Relaxed structures: CsCuBi2S4

In CsCuBi2S4, one S atom in 16 (next to 4 Bi) was replaced by Se or Te. All runs used one cell of 32 atoms, in which the atoms and the lattice relaxed.

CsCuBi2S4 (P21/m), relaxed in HSE06:
{"group": "P2_1/m", "cell": {"a": 4.085, "b": 14.436, "c": 7.376, "beta": 106.07}, "sites": [["Bi", "4f", 0.3652, 0.5578, 0.7306], ["Cs", "2e", 0.1035, 0.75, 0.207], ["Cu", "2e", 0.1624, 0.25, 0.3248], ["S", "2a", 0, 0, 0], ["S", "2e", 0.4093, 0.75, 0.8187], ["S", "4f", 0.2571, 0.1055, 0.5143]]}

CsCuBi2S4 (P21/m), relaxed in PBEsol:
{"group": "P2_1/m", "cell": {"a": 4.036, "b": 14.255, "c": 7.317, "beta": 106.0}, "sites": [["Bi", "4f", 0.3656, 0.5563, 0.7313], ["Cs", "2e", 0.1025, 0.75, 0.2051], ["Cu", "2e", 0.1629, 0.25, 0.326], ["S", "2a", 0, 0, 0], ["S", "2e", 0.4091, 0.75, 0.818], ["S", "4f", 0.2576, 0.1094, 0.5151]]}

CsCuBi2S4 (P21/m), relaxed in r2SCAN:
{"group": "P2_1/m", "cell": {"a": 4.082, "b": 14.442, "c": 7.394, "beta": 106.02}, "sites": [["Bi", "4f", 0.3651, 0.5565, 0.7304], ["Cs", "2e", 0.1021, 0.75, 0.2041], ["Cu", "2e", 0.1629, 0.25, 0.3259], ["S", "2a", 0, 0, 0], ["S", "2e", 0.4067, 0.75, 0.8134], ["S", "4f", 0.257, 0.1076, 0.5141]]}

Se substituting for S (next to 4 Bi) in CsCuBi2S4 (P21/m), 1 in 16, relaxed in HSE06 (doubtful: the cells may differ in a second way, such as a distortion that only some of them made, so their differences needn't come from the stated change):
{"group": "P-1", "cell": {"a": 7.434, "b": 8.272, "c": 14.999, "alpha": 74.03, "beta": 85.33, "gamma": 73.97}, "sites": [["Bi", "2i", 0.2485, 0.4674, 0.9429], ["Bi", "2i", 0.271, 0.1479, 0.5599], ["Bi", "2i", 0.2762, 0.6561, 0.5572], ["Bi", "2i", 0.2968, 0.9523, 0.9399], ["Cs", "2i", 0.2024, 0.0722, 0.2549], ["Cs", "2i", 0.2088, 0.5739, 0.248], ["Cu", "2i", 0.3168, 0.2971, 0.751], ["Cu", "2i", 0.3287, 0.7905, 0.7526], ["S", "1b", 0, 0, 0.5], ["S", "2i", 0.0076, 0.7224, 0.0038], ["S", "2i", 0.181, 0.5793, 0.7519], ["S", "2i", 0.1829, 0.0802, 0.7484], ["S", "2i", 0.4826, 0.8397, 0.1079], ["S", "2i", 0.4831, 0.3149, 0.1063], ["S", "2i", 0.4852, 0.1819, 0.3932], ["S", "2i", 0.4887, 0.6799, 0.3947], ["Se", "1g", 0, 0.5, 0.5]]}

Se substituting for S (next to 4 Bi) in CsCuBi2S4 (P21/m), 1 in 16, relaxed in PBEsol:
{"group": "P-1", "cell": {"a": 7.347, "b": 8.094, "c": 14.827, "alpha": 74.16, "beta": 85.37, "gamma": 74.01}, "sites": [["Bi", "2i", 0.2682, 0.4614, 0.944], ["Bi", "2i", 0.2698, 0.9598, 0.9448], ["Bi", "2i", 0.2719, 0.1483, 0.5584], ["Bi", "2i", 0.2748, 0.6569, 0.5574], ["Cs", "2i", 0.2035, 0.0736, 0.2497], ["Cs", "2i", 0.2045, 0.5755, 0.248], ["Cu", "2i", 0.3243, 0.2936, 0.7503], ["Cu", "2i", 0.3272, 0.7932, 0.7502], ["S", "1b", 0, 0, 0.5], ["S", "2i", 0.0004, 0.7494, 0], ["S", "2i", 0.1827, 0.0783, 0.7514], ["S", "2i", 0.1833, 0.5788, 0.7514], ["S", "2i", 0.4779, 0.1854, 0.3895], ["S", "2i", 0.4857, 0.6837, 0.3907], ["S", "2i", 0.4858, 0.3234, 0.1092], ["S", "2i", 0.486, 0.8243, 0.1094], ["Se", "1g", 0, 0.5, 0.5]]}

Se substituting for S (next to 4 Bi) in CsCuBi2S4 (P21/m), 1 in 16, relaxed in r2SCAN (doubtful: the cells may differ in a second way, such as a distortion that only some of them made, so their differences needn't come from the stated change):
{"group": "P-1", "cell": {"a": 7.434, "b": 8.218, "c": 15.015, "alpha": 74.13, "beta": 85.38, "gamma": 74.0}, "sites": [["Bi", "2i", 0.2556, 0.4648, 0.9443], ["Bi", "2i", 0.2721, 0.1486, 0.5584], ["Bi", "2i", 0.2756, 0.6564, 0.5569], ["Bi", "2i", 0.2867, 0.9548, 0.9423], ["Cs", "2i", 0.2004, 0.0734, 0.2526], ["Cs", "2i", 0.2054, 0.5753, 0.2473], ["Cu", "2i", 0.3219, 0.2951, 0.7505], ["Cu", "2i", 0.3286, 0.7916, 0.7517], ["S", "1b", 0, 0, 0.5], ["S", "2i", 0.0046, 0.7327, 0.0022], ["S", "2i", 0.1876, 0.5777, 0.7516], ["S", "2i", 0.1877, 0.0781, 0.7498], ["S", "2i", 0.482, 0.1837, 0.3913], ["S", "2i", 0.4849, 0.3175, 0.1076], ["S", "2i", 0.4854, 0.8333, 0.1087], ["S", "2i", 0.4876, 0.6818, 0.3924], ["Se", "1g", 0, 0.5, 0.5]]}

Te substituting for S (next to 4 Bi) in CsCuBi2S4 (P21/m), 1 in 16, relaxed in HSE06 (doubtful: the cells may differ in a second way, such as a distortion that only some of them made, so their differences needn't come from the stated change):
{"group": "P-1", "cell": {"a": 7.498, "b": 8.331, "c": 15.01, "alpha": 73.97, "beta": 84.79, "gamma": 74.03}, "sites": [["Bi", "2i", 0.2471, 0.4673, 0.9432], ["Bi", "2i", 0.2758, 0.138, 0.5624], ["Bi", "2i", 0.2866, 0.6576, 0.5588], ["Bi", "2i", 0.2999, 0.9509, 0.9406], ["Cs", "2i", 0.1986, 0.0724, 0.2552], ["Cs", "2i", 0.2082, 0.5772, 0.2433], ["Cu", "2i", 0.314, 0.2969, 0.7519], ["Cu", "2i", 0.3315, 0.7887, 0.7542], ["S", "1b", 0, 0, 0.5], ["S", "2i", 0.007, 0.7203, 0.0035], ["S", "2i", 0.1837, 0.578, 0.7538], ["S", "2i", 0.1848, 0.0775, 0.7507], ["S", "2i", 0.4757, 0.1844, 0.3915], ["S", "2i", 0.4839, 0.3138, 0.1064], ["S", "2i", 0.4846, 0.8405, 0.1082], ["S", "2i", 0.4914, 0.68, 0.3949], ["Te", "1g", 0, 0.5, 0.5]]}

Te substituting for S (next to 4 Bi) in CsCuBi2S4 (P21/m), 1 in 16, relaxed in PBEsol:
{"group": "P-1", "cell": {"a": 7.402, "b": 8.132, "c": 14.832, "alpha": 74.11, "beta": 86.48, "gamma": 74.07}, "sites": [["Bi", "2i", 0.2672, 0.9061, 0.0553], ["Bi", "2i", 0.2715, 0.4047, 0.0539], ["Bi", "2i", 0.2777, 0.1992, 0.4383], ["Bi", "2i", 0.2846, 0.7192, 0.4404], ["Cs", "2i", 0.1992, 0.823, 0.7503], ["Cs", "2i", 0.2026, 0.3219, 0.7572], ["Cu", "2i", 0.3239, 0.5442, 0.2492], ["Cu", "2i", 0.3322, 0.0429, 0.2495], ["S", "1b", 0, 0, 0.5], ["S", "2i", 0.0004, 0.2479, 0.9998], ["S", "2i", 0.1852, 0.3298, 0.2459], ["S", "2i", 0.1869, 0.8311, 0.247], ["S", "2i", 0.4654, 0.0765, 0.6125], ["S", "2i", 0.4877, 0.9304, 0.8912], ["S", "2i", 0.4882, 0.5746, 0.6094], ["S", "2i", 0.4893, 0.4343, 0.8904], ["Te", "1g", 0, 0.5, 0.5]]}

Te substituting for S (next to 4 Bi) in CsCuBi2S4 (P21/m), 1 in 16, relaxed in r2SCAN (doubtful: the cells may differ in a second way, such as a distortion that only some of them made, so their differences needn't come from the stated change):
{"group": "P-1", "cell": {"a": 7.501, "b": 8.276, "c": 15.024, "alpha": 74.03, "beta": 84.86, "gamma": 74.08}, "sites": [["Bi", "2i", 0.2528, 0.4654, 0.9446], ["Bi", "2i", 0.2771, 0.1384, 0.5612], ["Bi", "2i", 0.2859, 0.6583, 0.5586], ["Bi", "2i", 0.2918, 0.9523, 0.9429], ["Cs", "2i", 0.1966, 0.0732, 0.2532], ["Cs", "2i", 0.2051, 0.5785, 0.2424], ["Cu", "2i", 0.3194, 0.2951, 0.7514], ["Cu", "2i", 0.3315, 0.7902, 0.753], ["S", "1b", 0, 0, 0.5], ["S", "2i", 0.005, 0.7286, 0.0021], ["S", "2i", 0.1892, 0.0761, 0.7519], ["S", "2i", 0.19, 0.5767, 0.7533], ["S", "2i", 0.4721, 0.1865, 0.3895], ["S", "2i", 0.4855, 0.3155, 0.1076], ["S", "2i", 0.4874, 0.8351, 0.1091], ["S", "2i", 0.4905, 0.6819, 0.3924], ["Te", "1g", 0, 0.5, 0.5]]}
